AgCuZnSnSe4 (P1)

This crystal was built from AgCuZnSnSe4 (I-4) by rearranging the Cu and Ag atoms into a pattern of space group P1.

HSE06: hybrid DFT (VASP), gave the structure
r2SCAN: meta-GGA DFT (VASP), relaxed for itself

Computing times, on virtual CPUs of a shared Intel Xeon server
Method | k-points | One run
HSE06 (VASP) | 2×2×2 | 32 min on 16 CPUs
r2SCAN (VASP) | 3×3×3 | 9.7 min on 16 CPUs
HSE12 (VASP) | 2×2×2 | 19 min on 16 CPUs
One run is the wall time to compute the 24-atom cell from scratch, at fixed geometry with those k-points, plus any analysis of its bands, orbitals and charges, which differs between methods. Semilocal runs correct the energies, forces and stresses of HSE06 (VASP) for a coarse k-mesh, and a single run's time leaves them out.

The HSE06 k-mesh is coarse, which can put its gap about 0.05 eV off.

The crystal is triclinic (P1). Its primitive cell in extended XYZ format, in Å:
24
Lattice="-2.951 2.9516 5.7436 2.9417 -2.9434 5.735 11.8066 5.9161 -0.0051" pbc="T T T"
Cu 2.883 -0.01 2.844
Cu 2.984 -2.87 5.727
Cu 8.811 2.964 5.725
Ag 8.835 5.885 2.898
Ag 5.99 2.989 8.622
Ag 2.961 2.879 5.776
Zn 11.795 5.867 5.736
Zn 5.949 6.006 5.742
Zn 5.851 -0.024 5.724
Se 1.54 -1.417 4.353
Se 7.287 4.372 4.429
Se 4.335 1.504 10.064
Se 1.485 1.453 1.416
Se 10.252 4.436 7.055
Se 4.494 4.569 7.11
Se 4.418 1.336 4.222
Se -1.461 1.501 4.455
Se 7.452 4.577 10.155
Se 1.324 1.403 7.223
Se 10.431 4.483 1.313
Se 7.399 1.435 7.022
Sn 2.907 -0.024 8.629
Sn 8.914 5.978 8.59
Sn 5.873 2.937 2.854

Method | Band gap (eV) | Formation energy (eV/atom) | Volume per atom (Å³)
HSE06 | 0.97 | −0.503 | 24.98
r2SCAN | 0.19 | −0.452 | 24.67

In HSE06 the valence edge is mainly Se p and Cu d; the conduction edge is mainly Se s, Se p and Sn s. The hybrid HSE12 in the program VASP disagrees on the band gap, giving 1.31 eV.

The measured band gap is 1.12 eV (Patil et al., 2024; on samples of about this composition whose sites are disordered), while HSE06 gives 0.97 eV.

At 0 K, the machine-learned potential PET-OMat-S finds no imaginary vibration at the zone centre.